HfPtNiGa (F-43m)

This crystal was modelled from HfPtNiZn (F-43m) by replacing Zn by Ga.

The geometry is from r2SCAN (our DFT code, 500 eV cutoff) under symmetry constraints. Values from the hybrid HSE06 (our DFT code), PBEsol (our DFT code) and the machine-learned potential PET-OMat-S follow a separate relaxation.

Computing times, on virtual CPUs of a shared AMD EPYC server
Method | k-points | One run
r2SCAN (our DFT code) | 11×11×11 | 37 s on 1 CPU
r2SCAN (VASP) | 11×11×11 | not given
PBEsol (our DFT code) | 11×11×11 | 27 s on 1 CPU
r2SCAN (our DFT code, second run) | 11×11×11 | 23 s on 1 CPU
HSE06 (our DFT code) | 9×9×9 | 34 s on 6 CPUs
PET-OMat-S | n/a | under 1 s on 1 CPU
PBEsol+DMFT (w2dynamics) | 16×16×16 | not given
One run is the wall time to compute the 4-atom cell from scratch, at fixed geometry with those k-points, plus any analysis of its bands, orbitals and charges, which differs between methods. DMFT's k-points and times are for primitive cells, which can have fewer atoms, and one run covers its bands and all the iterations of its loop.

A machine-learned potential finds that this structure, once disturbed, distorts and gains at least 30 meV per atom. The properties listed below are for a state with no moment on Ni. The Fermi velocity is from interpolated bands, which at times puts it 10 to 20% too low. HSE06 tends to make a metal's bands too wide and its moments too large, so a GGA is often nearer to measurement. The density of states is a broadened average over interpolated bands, and can be 20% or more from the value at the Fermi level itself.

data_HfPtNiGa
_symmetry_space_group_name_H-M 'F-43m'
_symmetry_Int_Tables_number 216
_cell_length_a 6.247
_cell_length_b 6.247
_cell_length_c 6.247
_cell_angle_alpha 90
_cell_angle_beta 90
_cell_angle_gamma 90
loop_
_atom_site_label
_atom_site_fract_x
_atom_site_fract_y
_atom_site_fract_z
Ni1 0.25 0.25 0.25
Ga1 0 0 0.5
Hf1 0 0 0
Pt1 0.25 0.25 0.75

Formation energy (eV/atom): r2SCAN gives −0.729, HSE06 gives −0.814, PBEsol gives −0.715, PET-OMat-S gives −0.705
Volume per atom (Å³): r2SCAN gives 15.24, HSE06 gives 15.30, PBEsol gives 15.05, PET-OMat-S gives 15.51
Density of states at E_F (states/eV per atom): r2SCAN gives 0.59, HSE06 gives 0.45, PBEsol gives 0.62
Highest phonon at Γ (cm⁻¹): HSE06 gives 165, PBEsol gives 163, PET-OMat-S gives 156
Mean Fermi velocity (10⁵ m/s): r2SCAN gives 4.5, HSE06 gives 5.4, PBEsol gives 4.3

It has no band gap in r2SCAN. It has none in HSE06 either. Dynamical mean-field theory (PBEsol+DMFT in w2dynamics; U = 8.5 eV and J = 0.93 eV on Ni d) describes the paramagnet at 600 K. Such results depend on U and J. The paramagnet is a Fermi liquid. It has a mass enhancement of 1.2 and no large unscreened d moment.

At 0 K, PBEsol finds it unstable against strain, though HSE06 finds no imaginary vibration at the zone centre.